Computed properties of ScGaAlN3 (P3m1)

ScGaAlN3 was modelled from ScInAlN3 (P3m1; itself made from ScN by substitution) by replacing In by Ga.

How was it computed?
We optimised the atoms and lattice with plane-wave PBEsol in VASP, keeping the symmetry. We then ran G0W0@PBE (ABINIT) on the result. For comparison we relaxed it with the machine-learned potential PET-MAD-S 1.6.

The G0W0@PBE gap is rough, as its k-mesh is coarse.

Where are the atoms?
{"space_group": "P3m1 (No. 156)", "abc_angstrom": [3.023, 3.023, 7.32], "angles": [90, 90, 120], "sites": [["N", "1b", 0.3333, 0.6667, 0.1824], ["N", "1a", 0, 0, 0.4918], ["N", "1c", 0.6667, 0.3333, 0.8235], ["Al", "1c", 0.6667, 0.3333, 0.3373], ["Sc", "1a", 0, 0, 0.0025], ["Ga", "1b", 0.3333, 0.6667, 0.6625]]}

What is known of its stability?
At 0 K, PBEsol finds no imaginary vibration at the zone centre.

What does the calculation predict?
Property | Method and value
Band gap (eV) | PBEsol gives 1.28, G0W0@PBE gives 2.50
Formation energy (eV/atom) | PBEsol gives −1.166, PET-MAD-S 1.6 gives −1.264
Volume per atom (Å³) | PBEsol gives 9.65, PET-MAD-S 1.6 gives 9.63
Mean static permittivity | PBEsol gives 38.2
Bulk modulus (GPa) | PBEsol gives 231, PET-MAD-S 1.6 gives 237
Harmonic-mean electron mass (m_e) | PBEsol gives 0.456

In PBEsol the gap is indirect; the valence edge is mainly N p; the conduction edge is mainly Sc d.

Computing times, on virtual CPUs of a shared server
Method | k-points | One run
PBEsol (VASP) | 9×9×3 | not given
MS2 (GPAW) | 9×9×3 | 2 min on 2 CPUs
HSEsol (VASP) | 5×5×2 | not given
G0W0@PBE (ABINIT) | 4×4×2 | not given
PET-MAD-S 1.6 | n/a | under 1 s on 1 CPU
One run is the wall time to compute the 6-atom cell from scratch, at fixed geometry with those k-points, plus any analysis of its bands, orbitals and charges, which differs between methods.